FeCr2PtO6 (Cmmm)

The starting structure is that of MnPt3O6 (Cmmm), with Mn replaced by Fe, and the Pt on one of its sites replaced by Cr.

VASP relaxed the atoms and the lattice in PBE+U, with PBE PAW potentials (O, Cr_pv, Fe_pv, Pt), a 520 eV cutoff, Gaussian smearing of 0.05 eV, U = 3.7 eV on Cr d, U = 5.3 eV on Fe d and 4×4×8 k-points along the computed cell's own vectors. r2SCAN was run once at that geometry, with no U, from the same starting spins. Its potential for Cr has the 3p shell in the core. The spins are collinear and spin–orbit coupling is left out, so no moment has an orbital part. An atom's moment is the part within a sphere round it, so the atoms' moments needn't add up to the cell's. In a test, such moments on V to Ni lay typically 0.2 to 0.4 μB from measured ordered moments. In a test, a search of spin orders like the one below ended with antiparallel spins for three in four known antiferromagnets, and with parallel ones for seven in eight ferromagnets.

Computing times, on virtual CPUs of a shared Intel Xeon server
Method | k-points | Work | Runs | Total CPU time
PBE+U (VASP) | 4×4×8 | 1 cell of 10 atoms, relaxed | 8 | 2.2 h
r2SCAN (VASP) | 4×4×8 | 1 cell of 10 atoms, fixed geometry | 1 | 15 min
A total includes any relaxation, mostly from another method's geometry, and further runs for band edges, spin states, other properties or references, whose cells and meshes can differ.

A machine-learned potential finds that the relaxed structure, once disturbed, distorts and gains about 15 meV per atom or more. In a metal, r2SCAN tends to overstate moments. The PBE+U formation energy is against the pure elements, each relaxed by the same method but with no U on Cr or Fe. It includes the fitted corrections of Wang et al. (2021) that the Materials Project uses: −0.687 eV for each O, −1.999 eV for each Cr and −2.256 eV for each Fe. In a test on known compounds, such values lay typically 0.05 eV per atom from measured enthalpies, and over 0.18 in one case of ten. It doesn't show whether the crystal is stable against other compounds.

The crystal is orthorhombic (Cmmm). Its 10-atom cell in extended XYZ format, in Å:
10
Lattice="3.6409 -4.9749 0 3.6409 4.9749 0 0 0 3.0744" pbc="T T T"
O 5.854 1.313 0
O 1.428 -1.313 0
O 5.854 -1.313 0
O 1.428 1.313 0
O 3.641 -1.388 1.537
O 3.641 1.388 1.537
Cr 1.82 2.487 1.537
Cr 1.82 -2.487 1.537
Fe 3.641 0 0
Pt 0 0 0

Spin moments in μB, in the same order of atoms:
PBE+U: −0.04 −0.04 −0.04 −0.04 0.11 0.11 2.96 2.96 4.28 −0.26
r2SCAN: −0.01 −0.01 −0.01 −0.01 0.18 0.18 2.85 2.85 4.11 −0.20

Property | Method and value
Net spin moment of the 10-atom cell | PBE+U gives 10.25 μB, r2SCAN gives 10.19 μB
Formation energy | PBE+U gives −1.752 eV/atom
Volume | PBE+U gives 11.14 Å³ per atom

In PBE+U the state given has parallel spins, and no gap or one of under 0.1 eV. Its spins started with sizes of 4 μB on Cr and 5 μB on Fe. The crystal was first relaxed from a start with parallel spins, and two other patterns of signs were then tried at that geometry. The first state is the one given. The nearest other had antiparallel spins that cancel, and lay 18 meV per atom of Cr or Fe above it. An order that wasn't tried may lie lower. The relaxation kept the symmetry of the atoms and their starting spins. Any distortions of under 0.02 Å were then averaged out.